Relaxed structures: Ta4Nb2C3

In Ta4Nb2C3, one C atom in 12 (site 1 of 3) was replaced by N or P. All runs used one cell of 36 atoms, in which the atoms and the lattice relaxed.

N substituting for C (site 1 of 3) in Ta4Nb2C3 (P3m1), 1 in 12, relaxed in r2SCAN:
{"group": "P3m1", "cell": {"a": 6.231, "c": 14.851}, "sites": [["C", "1a", 0, 0, 0.3339], ["C", "1a", 0, 0, 0.6682], ["C", "3d", 0, 0.5, 0.9994], ["C", "3d", 0.5, 0, 0.6682], ["C", "3d", 0.5, 0, 0.3338], ["N", "1a", 0, 0, 0.9993], ["Nb", "1b", "1/3", "2/3", 0.2482], ["Nb", "1b", "1/3", "2/3", 0.5831], ["Nb", "3d", 0.3331, 0.1665, 0.2486], ["Nb", "3d", 0.3333, 0.1667, 0.5831], ["Ta", "1b", "1/3", "2/3", 0.9156], ["Ta", "1c", "2/3", "1/3", 0.0831], ["Ta", "1c", "2/3", "1/3", 0.417], ["Ta", "1c", "2/3", "1/3", 0.7517], ["Ta", "3d", 0.1666, 0.3332, 0.7514], ["Ta", "3d", 0.1667, 0.3334, 0.417], ["Ta", "3d", 0.1671, 0.3341, 0.0831], ["Ta", "3d", 0.334, 0.167, 0.9155]]}

N substituting for C (site 1 of 3) in Ta4Nb2C3 (P3m1), 1 in 12, relaxed in PBEsol:
{"group": "P3m1", "cell": {"a": 6.196, "c": 14.78}, "sites": [["C", "1a", 0, 0, 0.3336], ["C", "1a", 0, 0, 0.6678], ["C", "3d", 0.5, 0, 0.9995], ["C", "3d", 0.5, 0, 0.3336], ["C", "3d", 0.5, 0, 0.6678], ["N", "1a", 0, 0, 0.9994], ["Nb", "1b", "1/3", "2/3", 0.2485], ["Nb", "1b", "1/3", "2/3", 0.5833], ["Nb", "3d", 0.3331, 0.1665, 0.2489], ["Nb", "3d", 0.3334, 0.1667, 0.5833], ["Ta", "1b", "1/3", "2/3", 0.9157], ["Ta", "1c", "2/3", "1/3", 0.0833], ["Ta", "1c", "2/3", "1/3", 0.4169], ["Ta", "1c", "2/3", "1/3", 0.7515], ["Ta", "3d", 0.1666, 0.3332, 0.7511], ["Ta", "3d", 0.1667, 0.3334, 0.4169], ["Ta", "3d", 0.1669, 0.3339, 0.0831], ["Ta", "3d", 0.3337, 0.1669, 0.9158]]}

N substituting for C (site 1 of 3) in Ta4Nb2C3 (P3m1), 1 in 12, relaxed in HSE06:
{"group": "P3m1", "cell": {"a": 6.207, "c": 14.837}, "sites": [["C", "1a", 0, 0, 0.3335], ["C", "1a", 0, 0, 0.6676], ["C", "3d", 0, 0.5, 0.9996], ["C", "3d", 0.5, 0, 0.3335], ["C", "3d", 0.5, 0, 0.6676], ["N", "1a", 0, 0, 0.9996], ["Nb", "1b", "1/3", "2/3", 0.2489], ["Nb", "1b", "1/3", "2/3", 0.5834], ["Nb", "3d", 0.3331, 0.1666, 0.2492], ["Nb", "3d", 0.3333, 0.1667, 0.5834], ["Ta", "1b", "1/3", "2/3", 0.916], ["Ta", "1c", "2/3", "1/3", 0.0832], ["Ta", "1c", "2/3", "1/3", 0.4167], ["Ta", "1c", "2/3", "1/3", 0.7511], ["Ta", "3d", 0.1666, 0.3332, 0.7508], ["Ta", "3d", 0.1667, 0.3334, 0.4167], ["Ta", "3d", 0.167, 0.334, 0.0832], ["Ta", "3d", 0.3339, 0.1669, 0.916]]}

P substituting for C (site 1 of 3) in Ta4Nb2C3 (P3m1), 1 in 12, relaxed in r2SCAN:
{"group": "P3m1", "cell": {"a": 6.29, "c": 14.91}, "sites": [["C", "1a", 0, 0, 0.3351], ["C", "1a", 0, 0, 0.6669], ["C", "3d", 0, 0.5, 0.9994], ["C", "3d", 0.0008, 0.5004, 0.6664], ["C", "3d", 0.5004, 0.0008, 0.3356], ["Nb", "1b", "1/3", "2/3", 0.2516], ["Nb", "1b", "1/3", "2/3", 0.5823], ["Nb", "3d", 0.3331, 0.1666, 0.5823], ["Nb", "3d", 0.3337, 0.1669, 0.251], ["P", "1a", 0, 0, 0.9996], ["Ta", "1b", "1/3", "2/3", 0.9158], ["Ta", "1c", "2/3", "1/3", 0.0825], ["Ta", "1c", "2/3", "1/3", 0.4178], ["Ta", "1c", "2/3", "1/3", 0.7481], ["Ta", "3d", 0.1666, 0.3332, 0.4177], ["Ta", "3d", 0.1669, 0.3337, 0.7489], ["Ta", "3d", 0.1752, 0.3504, 0.0887], ["Ta", "3d", 0.3497, 0.1749, 0.9101]]}

P substituting for C (site 1 of 3) in Ta4Nb2C3 (P3m1), 1 in 12, relaxed in PBEsol:
{"group": "P3m1", "cell": {"a": 6.253, "c": 14.835}, "sites": [["C", "1a", 0, 0, 0.3349], ["C", "1a", 0, 0, 0.6665], ["C", "3d", 0, 0.5, 0.9995], ["C", "3d", 0.0008, 0.5004, 0.666], ["C", "3d", 0.5004, 0.0009, 0.3354], ["Nb", "1b", "1/3", "2/3", 0.252], ["Nb", "1b", "1/3", "2/3", 0.5825], ["Nb", "3d", 0.3331, 0.1666, 0.5825], ["Nb", "3d", 0.3337, 0.1669, 0.2514], ["P", "1a", 0, 0, 0.9997], ["Ta", "1b", "1/3", "2/3", 0.9161], ["Ta", "1c", "2/3", "1/3", 0.0825], ["Ta", "1c", "2/3", "1/3", 0.4177], ["Ta", "1c", "2/3", "1/3", 0.7477], ["Ta", "3d", 0.1666, 0.3332, 0.4176], ["Ta", "3d", 0.1668, 0.3337, 0.7487], ["Ta", "3d", 0.1755, 0.3509, 0.089], ["Ta", "3d", 0.3502, 0.1751, 0.9102]]}

P substituting for C (site 1 of 3) in Ta4Nb2C3 (P3m1), 1 in 12, relaxed in HSE06:
{"group": "P3m1", "cell": {"a": 6.266, "c": 14.891}, "sites": [["C", "1a", 0, 0, 0.3348], ["C", "1a", 0, 0, 0.6663], ["C", "3d", 0, 0.5, 0.9996], ["C", "3d", 0.0007, 0.5004, 0.6657], ["C", "3d", 0.5004, 0.0008, 0.3353], ["Nb", "1b", "1/3", "2/3", 0.2523], ["Nb", "1b", "1/3", "2/3", 0.5826], ["Nb", "3d", 0.3331, 0.1666, 0.5826], ["Nb", "3d", 0.3337, 0.1669, 0.2517], ["P", "1a", 0, 0, 0.9998], ["Ta", "1b", "1/3", "2/3", 0.9162], ["Ta", "1c", "2/3", "1/3", 0.0826], ["Ta", "1c", "2/3", "1/3", 0.4176], ["Ta", "1c", "2/3", "1/3", 0.7475], ["Ta", "3d", 0.1666, 0.3331, 0.4175], ["Ta", "3d", 0.1669, 0.3337, 0.7484], ["Ta", "3d", 0.1752, 0.3505, 0.0887], ["Ta", "3d", 0.3499, 0.1749, 0.9106]]}
